Relaxed structures: FeCoPtNi5

A uniaxial stress strained FeCoPtNi5 along [110]. Positive strain is tensile. Indices refer to the conventional cell of the ordered crystal (P4/mmm). The atoms and the rest of the lattice relaxed, so that the only stress is the imposed one.

FeCoPtNi5 (P4/mmm), -2.4% uniaxial strain along [110], spin-polarized, relaxed in PBE (VASP):
{"group": "Cmmm", "cell": {"a": 4.972, "b": 5.092, "c": 7.298}, "sites": [["Co", "2c", 0, 0.5, 0.5], ["Fe", "2a", 0, 0, 0], ["Ni", "2b", 0, 0.5, 0], ["Ni", "8m", 0.25, 0.25, 0.241], ["Pt", "2d", 0, 0, 0.5]]}

FeCoPtNi5 (P4/mmm), -1.2% uniaxial strain along [110], spin-polarized, relaxed in PBE (VASP):
{"group": "Cmmm", "cell": {"a": 5.033, "b": 5.093, "c": 7.248}, "sites": [["Co", "2c", 0, 0.5, 0.5], ["Fe", "2a", 0, 0, 0], ["Ni", "2b", 0, 0.5, 0], ["Ni", "8m", 0.25, 0.25, 0.241], ["Pt", "2d", 0, 0, 0.5]]}

FeCoPtNi5 (P4/mmm), +1.2% uniaxial strain along [110], spin-polarized, relaxed in PBE (VASP):
{"group": "Cmmm", "cell": {"a": 5.095, "b": 5.155, "c": 7.147}, "sites": [["Co", "2c", 0, 0.5, 0.5], ["Fe", "2a", 0, 0, 0], ["Ni", "2b", 0, 0.5, 0], ["Ni", "8m", 0.25, 0.25, 0.2408], ["Pt", "2d", 0, 0, 0.5]]}

FeCoPtNi5 (P4/mmm), +2.4% uniaxial strain along [110], spin-polarized, relaxed in PBE (VASP):
{"group": "Cmmm", "cell": {"a": 5.096, "b": 5.216, "c": 7.094}, "sites": [["Co", "2c", 0, 0.5, 0.5], ["Fe", "2a", 0, 0, 0], ["Ni", "2b", 0, 0.5, 0], ["Ni", "8m", 0.25, 0.25, 0.2407], ["Pt", "2d", 0, 0, 0.5]]}

FeCoPtNi5 (P4/mmm), +2.4% uniaxial strain along [110], other dimensions held, spin-polarized, relaxed in PBE (VASP):
{"group": "Cmmm", "cell": {"a": 5.094, "b": 5.216, "c": 7.198}, "sites": [["Co", "2c", 0, 0.5, 0.5], ["Fe", "2a", 0, 0, 0], ["Ni", "2b", 0, 0.5, 0], ["Ni", "8m", 0.25, 0.25, 0.2411], ["Pt", "2d", 0, 0, 0.5]]}
